Cubic Y4PSe3 from first principles

This crystal was modelled from YS (Fm-3m) by replacing 25% of the S by P in an ordered pattern, then replacing S by Se.

The geometry is from PBE (VASP, 450 eV cutoff) under symmetry constraints. Values from the machine-learned potential PET-MAD-S 1.6 follow a separate relaxation.

Computing times, on virtual CPUs of a shared server
Method | k-points | One run
PBE (VASP) | 7×7×7 | not given
r2SCAN (GPAW) | 7×7×7 | 4.4 min on 4 CPUs
PET-MAD-S 1.6 | n/a | under 1 s on 1 CPU
One run is the wall time to compute the 8-atom cell from scratch, at fixed geometry with those k-points, plus any analysis of its bands, orbitals and charges, which differs between methods.

The density of states is a broadened average over interpolated bands, and can be 20% or more from the value at the Fermi level itself. The formation energy's elemental references include orthorhombic P.

The crystal is cubic (Pm-3m). Its primitive cell in JSON:
{"lattice_angstrom": [[-5.7383, 0.0, 0.0], [0.0, 0.0, 5.7383], [0.0, 5.7383, 0.0]], "species": ["P", "Se", "Se", "Se", "Y", "Y", "Y", "Y"], "fractional": [[0.0, 0.0, 0.0], [0.0, 0.5, 0.5], [0.5, 0.0, 0.5], [0.5, 0.5, 0.0], [0.5, 0.5, 0.5], [0.5, 0.0, 0.0], [0.0, 0.5, 0.0], [0.0, 0.0, 0.5]]}

Formation energy (eV/atom): PBE gives −1.786, PET-MAD-S 1.6 gives −2.018
Volume per atom (Å³): PBE gives 23.62, PET-MAD-S 1.6 gives 23.62
Bulk modulus (GPa): PBE gives 82, PET-MAD-S 1.6 gives 74
Density of states at E_F (states/eV per atom): PBE gives 0.40
Shear modulus (GPa): PBE gives 44, PET-MAD-S 1.6 gives 33
Highest phonon at Γ (cm⁻¹): PBE gives 253, PET-MAD-S 1.6 gives 238

It has no band gap in PBE, and the states at the Fermi level are mainly Y d.

At 0 K, PBE finds no imaginary vibration at the zone centre.